Relaxed structures: Au2Ag

One point defect at a time was put into Au2Ag: Ag vacancy; Ag interstitial. The perfect cell has 36 atoms. Its lattice was held, and the atoms relaxed.

Au2Ag (Cmcm), relaxed in r2SCAN+D3(BJ)-ATM:
{"group": "Cmcm", "cell": {"a": 4.125, "b": 12.222, "c": 4.107}, "sites": [["Ag", "4c", 0, 0.0833, 0.75], ["Au", "4c", 0, 0.2506, 0.25], ["Au", "4c", 0, 0.4177, 0.75]]}

A neutral Ag vacancy in Au2Ag (Cmcm), 36-atom cell, relaxed in r2SCAN:
{"group": "Amm2", "cell": {"a": 8.25, "b": 12.41, "c": 12.263}, "sites": [["Ag", "2b", 0.5, 0, 0.4165], ["Ag", "4c", 0.2437, 0, 0.2546], ["Ag", "4d", 0, 0.1663, 0.9171], ["Ag", "4e", 0.5, 0.1658, 0.9172], ["Ag", "8f", 0.2491, 0.1661, 0.7487], ["Au", "2a", 0, 0, 0.0847], ["Au", "2a", 0, 0, 0.7492], ["Au", "2b", 0.5, 0, 0.0844], ["Au", "2b", 0.5, 0, 0.7506], ["Au", "4c", 0.2452, 0, 0.5792], ["Au", "4c", 0.249, 0, 0.916], ["Au", "4d", 0, 0.1624, 0.577], ["Au", "4d", 0, 0.166, 0.254], ["Au", "4e", 0.5, 0.1661, 0.5823], ["Au", "4e", 0.5, 0.1663, 0.2518], ["Au", "8f", 0.2479, 0.1661, 0.4154], ["Au", "8f", 0.2489, 0.1667, 0.0857]]}

A neutral Ag vacancy in Au2Ag (Cmcm), 36-atom cell, relaxed in PBEsol:
{"group": "Amm2", "cell": {"a": 8.133, "b": 12.286, "c": 12.151}, "sites": [["Ag", "2b", 0.5, 0, 0.4164], ["Ag", "4c", 0.2442, 0, 0.2543], ["Ag", "4d", 0, 0.1664, 0.9168], ["Ag", "4e", 0.5, 0.1662, 0.917], ["Ag", "8f", 0.2494, 0.1663, 0.7491], ["Au", "2a", 0, 0, 0.0842], ["Au", "2a", 0, 0, 0.7492], ["Au", "2b", 0.5, 0, 0.0844], ["Au", "2b", 0.5, 0, 0.7504], ["Au", "4c", 0.2455, 0, 0.5796], ["Au", "4c", 0.2494, 0, 0.9161], ["Au", "4d", 0, 0.1633, 0.5782], ["Au", "4d", 0, 0.1659, 0.2534], ["Au", "4e", 0.5, 0.1661, 0.5823], ["Au", "4e", 0.5, 0.1661, 0.2517], ["Au", "8f", 0.2475, 0.1658, 0.4157], ["Au", "8f", 0.249, 0.1668, 0.0853]]}

A neutral Ag vacancy in Au2Ag (Cmcm), 36-atom cell, relaxed in r2SCAN+D3(BJ)-ATM:
{"group": "Amm2", "cell": {"a": 8.215, "b": 12.374, "c": 12.222}, "sites": [["Ag", "2b", 0.5, 0, 0.4165], ["Ag", "4c", 0.2436, 0, 0.2547], ["Ag", "4d", 0, 0.1663, 0.917], ["Ag", "4e", 0.5, 0.1659, 0.9171], ["Ag", "8f", 0.2491, 0.1661, 0.7487], ["Au", "2a", 0, 0, 0.0845], ["Au", "2a", 0, 0, 0.7493], ["Au", "2b", 0.5, 0, 0.0845], ["Au", "2b", 0.5, 0, 0.7505], ["Au", "4c", 0.2451, 0, 0.5792], ["Au", "4c", 0.2492, 0, 0.916], ["Au", "4d", 0, 0.1625, 0.5771], ["Au", "4d", 0, 0.1659, 0.2541], ["Au", "4e", 0.5, 0.1662, 0.5823], ["Au", "4e", 0.5, 0.1663, 0.2519], ["Au", "8f", 0.2478, 0.166, 0.4154], ["Au", "8f", 0.2489, 0.1667, 0.0857]]}

A neutral Ag interstitial in Au2Ag (Cmcm), 36-atom cell, relaxed in r2SCAN:
{"group": "Amm2", "cell": {"a": 8.25, "b": 12.41, "c": 12.263}, "sites": [["Ag", "2b", 0.5, 0, 0.9209], ["Ag", "4c", 0.1476, 0, 0.9226], ["Ag", "4c", 0.2764, 0, 0.1111], ["Ag", "4d", 0, 0.1666, 0.4206], ["Ag", "4e", 0.5, 0.1567, 0.4208], ["Ag", "8f", 0.2379, 0.1686, 0.5904], ["Au", "2a", 0, 0, 0.2537], ["Au", "2a", 0, 0, 0.5868], ["Au", "2b", 0.5, 0, 0.2685], ["Au", "2b", 0.5, 0, 0.5737], ["Au", "4c", 0.2416, 0, 0.4217], ["Au", "4c", 0.2724, 0, 0.7306], ["Au", "4d", 0, 0.155, 0.0763], ["Au", "4d", 0, 0.1554, 0.7665], ["Au", "4e", 0.5, 0.1694, 0.7525], ["Au", "4e", 0.5, 0.1709, 0.0901], ["Au", "8f", 0.239, 0.1696, 0.2508], ["Au", "8f", 0.27, 0.19, 0.9226]]}

A neutral Ag interstitial in Au2Ag (Cmcm), 36-atom cell, relaxed in PBEsol:
{"group": "Amm2", "cell": {"a": 8.133, "b": 12.286, "c": 12.151}, "sites": [["Ag", "2b", 0.5, 0, 0.9209], ["Ag", "4c", 0.1476, 0, 0.923], ["Ag", "4c", 0.2763, 0, 0.1108], ["Ag", "4d", 0, 0.1668, 0.4207], ["Ag", "4e", 0.5, 0.1564, 0.421], ["Ag", "8f", 0.2386, 0.1684, 0.5901], ["Au", "2a", 0, 0, 0.2532], ["Au", "2a", 0, 0, 0.5872], ["Au", "2b", 0.5, 0, 0.2684], ["Au", "2b", 0.5, 0, 0.574], ["Au", "4c", 0.2408, 0, 0.4215], ["Au", "4c", 0.2717, 0, 0.7312], ["Au", "4d", 0, 0.1556, 0.0764], ["Au", "4d", 0, 0.1557, 0.7664], ["Au", "4e", 0.5, 0.1694, 0.7519], ["Au", "4e", 0.5, 0.1708, 0.0905], ["Au", "8f", 0.2394, 0.1693, 0.2509], ["Au", "8f", 0.2705, 0.1896, 0.9223]]}

A neutral Ag interstitial in Au2Ag (Cmcm), 36-atom cell, relaxed in r2SCAN+D3(BJ)-ATM:
{"group": "Amm2", "cell": {"a": 8.215, "b": 12.374, "c": 12.222}, "sites": [["Ag", "2b", 0.5, 0, 0.921], ["Ag", "4c", 0.1476, 0, 0.9227], ["Ag", "4c", 0.2764, 0, 0.111], ["Ag", "4d", 0, 0.1667, 0.4206], ["Ag", "4e", 0.5, 0.1567, 0.4208], ["Ag", "8f", 0.2381, 0.1685, 0.5903], ["Au", "2a", 0, 0, 0.2535], ["Au", "2a", 0, 0, 0.5869], ["Au", "2b", 0.5, 0, 0.2685], ["Au", "2b", 0.5, 0, 0.5737], ["Au", "4c", 0.2414, 0, 0.4217], ["Au", "4c", 0.2722, 0, 0.7308], ["Au", "4d", 0, 0.1553, 0.0764], ["Au", "4d", 0, 0.1555, 0.7664], ["Au", "4e", 0.5, 0.1693, 0.7524], ["Au", "4e", 0.5, 0.1709, 0.0902], ["Au", "8f", 0.2391, 0.1695, 0.2508], ["Au", "8f", 0.2699, 0.1899, 0.9225]]}
